Monoclinic Ga8P5As3 from first principles

The starting structure is that of GaP (P6_3mc), with 3/8 of the P replaced by As in one ordered arrangement.

How was it computed?
Structure relaxed by PBE in the program VASP. Also run on that structure: the hybrid HSE06@PBE (GPAW). Relaxed separately: the machine-learned potential SevenNet-0+D3(BJ).

Computing times, on virtual CPUs of a shared server
Method | k-points | One run
PBE (VASP) | 4×3×4 | not given
r2SCAN+rVV10 (VASP) | 4×3×4 | not given
HSE06@PBE (GPAW) | 2×2×2 | 2.3 min on 2 CPUs
SevenNet-0+D3(BJ) | n/a | under 1 s on 1 CPU
One run is the wall time to compute the 16-atom cell from scratch, at fixed geometry with those k-points, plus any analysis of its bands, orbitals and charges, which differs between methods.

The formation energy's elemental references include orthorhombic P.

Where are the atoms?
The crystal is monoclinic (Pm). Its primitive cell in fractional coordinates:
a, b, c = 6.493, 7.891, 6.827 Å; α, β, γ = 90°, 90°, 90°
P 0.6267 0.5 0.6641
P 0.1238 0.5 0.3328
P 0.6241 0.2526 0.1702
P 0.1248 0 0.3287
P 0.6241 0.7474 0.1702
Ga 0.5092 0.2568 0.8378
Ga 0.0088 0 0.6584
Ga 0.5092 0.7432 0.8378
Ga 0.9949 0.5 0.6586
Ga 0.4953 0.5 0.336
Ga 0.9944 0.2507 0.174
Ga 0.4947 0 0.3235
Ga 0.9944 0.7493 0.174
As 0.1278 0.2521 0.8351
As 0.628 0 0.664
As 0.1278 0.7479 0.8351

What is known of its stability?
At 0 K, SevenNet-0+D3(BJ) finds no imaginary vibration in a supercell of 64 atoms.

What does the calculation predict?
Property | PBE | HSE06@PBE | SevenNet-0+D3(BJ)
Band gap (eV) | 0.93 | 1.65 | n/a
Formation energy (eV/atom) | −0.377 | n/a | −0.371
Volume per atom (Å³) | 21.86 | n/a | 21.10
Bulk modulus (GPa) | n/a | n/a | 75

In PBE the gap is direct; the valence edge is mainly As p and P p; the conduction edge is mainly Ga s and P s. Local-orbital PBE in the program CP2K has no result, as it failed a test of convergence.